Relaxed structures: Sc7BiO4S8

In Sc7BiO4S8, every S atom was replaced by Se or Te. Each began in the structure of Sc7BiO4S8, and the atoms and the lattice relaxed within its symmetry.

Sc7BiO4S8 (I4mm), relaxed in r2SCAN (VASP):
{"group": "I4mm", "cell": {"a": 5.212, "c": 26.301}, "sites": [["Bi", "2a", 0, 0, 0.7015], ["O", "8c", 0.2462, 0.2462, 0.2525], ["S", "2a", 0, 0, 0.0446], ["S", "2a", 0, 0, 0.3495], ["S", "2a", 0, 0, 0.5447], ["S", "2a", 0, 0, 0.849], ["S", "4b", 0, 0.5, 0.1494], ["S", "4b", 0, 0.5, 0.4544], ["Sc", "2a", 0, 0, 0.2143], ["Sc", "2a", 0, 0, 0.4386], ["Sc", "2a", 0, 0, 0.9381], ["Sc", "4b", 0, 0.5, 0.06], ["Sc", "4b", 0, 0.5, 0.2911]]}

Sc7BiO4S8 (I4mm), relaxed in PBEsol (VASP):
{"group": "I4mm", "cell": {"a": 5.154, "c": 25.972}, "sites": [["Bi", "2a", 0, 0, 0.7003], ["O", "8c", 0.2464, 0.2464, 0.2524], ["S", "2a", 0, 0, 0.045], ["S", "2a", 0, 0, 0.3493], ["S", "2a", 0, 0, 0.5456], ["S", "2a", 0, 0, 0.849], ["S", "4b", 0, 0.5, 0.1496], ["S", "4b", 0, 0.5, 0.4544], ["Sc", "2a", 0, 0, 0.2136], ["Sc", "2a", 0, 0, 0.4394], ["Sc", "2a", 0, 0, 0.9391], ["Sc", "4b", 0, 0.5, 0.0588], ["Sc", "4b", 0, 0.5, 0.2917]]}

Sc7BiO4Se8 (I4mm), relaxed in PBEsol (VASP):
{"group": "I4mm", "cell": {"a": 5.3, "c": 27.387}, "sites": [["Bi", "2a", 0, 0, 0.7031], ["O", "8c", 0.2452, 0.2452, 0.2526], ["Sc", "2a", 0, 0, 0.2178], ["Sc", "2a", 0, 0, 0.4384], ["Sc", "2a", 0, 0, 0.9381], ["Sc", "4b", 0, 0.5, 0.0603], ["Sc", "4b", 0, 0.5, 0.2873], ["Se", "2a", 0, 0, 0.0444], ["Se", "2a", 0, 0, 0.3481], ["Se", "2a", 0, 0, 0.5438], ["Se", "2a", 0, 0, 0.8477], ["Se", "4b", 0, 0.5, 0.151], ["Se", "4b", 0, 0.5, 0.4553]]}

Sc7BiO4Te8 (I4mm), unstable to distortion according to a learned potential, relaxed in PBEsol (VASP):
{"group": "I4mm", "cell": {"a": 5.545, "c": 29.701}, "sites": [["Bi", "2a", 0, 0, 0.7075], ["O", "8c", 0.243, 0.243, 0.2526], ["Sc", "2a", 0, 0, 0.2236], ["Sc", "2a", 0, 0, 0.4364], ["Sc", "2a", 0, 0, 0.9354], ["Sc", "4b", 0, 0.5, 0.0627], ["Sc", "4b", 0, 0.5, 0.281], ["Te", "2a", 0, 0, 0.0426], ["Te", "2a", 0, 0, 0.3457], ["Te", "2a", 0, 0, 0.5424], ["Te", "2a", 0, 0, 0.8444], ["Te", "4b", 0, 0.5, 0.1545], ["Te", "4b", 0, 0.5, 0.4577]]}

Sc7BiO4Se8 (I4mm), held on the lattice of Sc7BiO4S8, relaxed in r2SCAN (VASP):
{"group": "I4mm", "cell": {"a": 5.212, "c": 26.301}, "sites": [["Bi", "2a", 0, 0, 0.703], ["O", "8c", 0.2462, 0.2462, 0.2522], ["Sc", "2a", 0, 0, 0.2143], ["Sc", "2a", 0, 0, 0.4401], ["Sc", "2a", 0, 0, 0.9395], ["Sc", "4b", 0, 0.5, 0.0586], ["Sc", "4b", 0, 0.5, 0.2903], ["Se", "2a", 0, 0, 0.0468], ["Se", "2a", 0, 0, 0.3477], ["Se", "2a", 0, 0, 0.5474], ["Se", "2a", 0, 0, 0.8471], ["Se", "4b", 0, 0.5, 0.1514], ["Se", "4b", 0, 0.5, 0.4525]]}

Sc7BiO4Se8 (I4mm), held on the lattice of Sc7BiO4S8, relaxed in PBEsol (VASP):
{"group": "I4mm", "cell": {"a": 5.154, "c": 25.969}, "sites": [["Bi", "2a", 0, 0, 0.7016], ["O", "8c", 0.2463, 0.2463, 0.2522], ["Sc", "2a", 0, 0, 0.2137], ["Sc", "2a", 0, 0, 0.4432], ["Sc", "2a", 0, 0, 0.9424], ["Sc", "4b", 0, 0.5, 0.0555], ["Sc", "4b", 0, 0.5, 0.2908], ["Se", "2a", 0, 0, 0.0489], ["Se", "2a", 0, 0, 0.3489], ["Se", "2a", 0, 0, 0.5504], ["Se", "2a", 0, 0, 0.8482], ["Se", "4b", 0, 0.5, 0.1502], ["Se", "4b", 0, 0.5, 0.4503]]}
